Crystal record: WSiO4 (Pnna)

This crystal was built from WSnO4 (Pnna) by replacing Sn by Si.

VASP relaxed the cell in PBEsol, with PBE PAW potentials (O, Si, W_sv), a 520 eV cutoff, Gaussian smearing of 0.1 eV. A copy was also relaxed with the machine-learned potential MACE-MPA-0.

Computing times, on virtual CPUs of a shared server
Method | k-points | One run
PBEsol (VASP) | 6×3×6 | 3.1 min on 4 CPUs
MACE-MPA-0 | n/a | under 1 s on 1 CPU
One run is the wall time to compute the 24-atom cell from scratch, at fixed geometry with those k-points, plus any analysis of its bands, orbitals and charges, which differs between methods.

A machine-learned potential finds that this structure, once disturbed, distorts and gains at least 26 meV per atom. The density of states is a broadened average over interpolated bands, and can be 20% or more from the value at the Fermi level itself.

data_WSiO4
_symmetry_space_group_name_H-M 'Pnna'
_symmetry_Int_Tables_number 52
_cell_length_a 5.31
_cell_length_b 11.548
_cell_length_c 5.058
_cell_angle_alpha 90
_cell_angle_beta 90
_cell_angle_gamma 90
loop_
_atom_site_label
_atom_site_fract_x
_atom_site_fract_y
_atom_site_fract_z
O1 0.44 0.0881 0.5919
O2 0.1703 0.2088 0.0018
Si1 0.25 0 0.3956
W1 0.4192 0.25 0.75

Property | PBEsol | MACE-MPA-0
Formation energy (eV/atom) | −1.957 | n/a
Volume per atom (Å³) | 12.92 | 13.78
Density of states within 0.4 eV of E_F (states/eV per atom) | 0.36 | n/a

It has no band gap in PBEsol, and the states at the Fermi level are mainly W d.

At 0 K, MACE-MPA-0 finds it unstable, with imaginary vibration at the zone centre (down to 771i cm⁻¹).